Hg2MgS2Se (I-4m2)

This crystal was derived from Cd2ZnS2Se (I-4m2; itself made from CdS by substitution) by replacing Cd by Hg, then replacing Zn by Mg.

How was it computed?
Structure relaxed by PBEsol in the program VASP. Also run on that structure: the hybrid HSE06 (VASP). Relaxed separately: the machine-learned potential PET-OMAD-S.

Computing times, on virtual CPUs of a shared server
Method | k-points | One run
PBEsol (VASP) | 6×6×6 | not given
rSCAN (GPAW) | 6×6×6 | 21 min on 2 CPUs
HSE06 (VASP) | 3×3×3 | not given
PET-OMAD-S | n/a | under 1 s on 1 CPU
One run is the wall time to compute the 6-atom cell from scratch, at fixed geometry with those k-points, plus any analysis of its bands, orbitals and charges, which differs between methods.

Spin-orbit coupling is left out of the properties listed below, though the crystal holds Hg. The formation energy's elemental references include the S8 molecule.

Where are the atoms?
The crystal is tetragonal (I-4m2). Its primitive cell in POSCAR format:
Hg2MgS2Se
1.0
0 -4.1954 0
-4.1954 0 0
2.0977 -2.0977 -8.6983
S Mg Se Hg
2 1 1 2
Direct
0.4264 0.0736 0.1472
0.0736 0.4264 0.8528
0 0 0
0.75 0.75 0.5
0.6574 0.3426 0.6851
0.3426 0.6574 0.3149

Mg has 4 S at 2.46 Å; Hg has 2 S at 2.55 and 2 Se at 2.64 Å.

What is known of its stability?
At 0 K, PBEsol finds no imaginary vibration at the zone centre.

What does the calculation predict?
Property | PBEsol | HSE06 | PET-OMAD-S
Band gap (eV) | 0.20 | 1.17 | n/a
Formation energy (eV/atom) | −0.583 | n/a | −0.593
Volume per atom (Å³) | 25.52 | n/a | 25.38
Bulk modulus (GPa) | 56 | n/a | 54
Shear modulus (GPa) | 16 | n/a | 15
Debye temperature from elasticity (K) | 182 | n/a | 179

The PBEsol gap is so narrow that the bands may be crossed or inverted.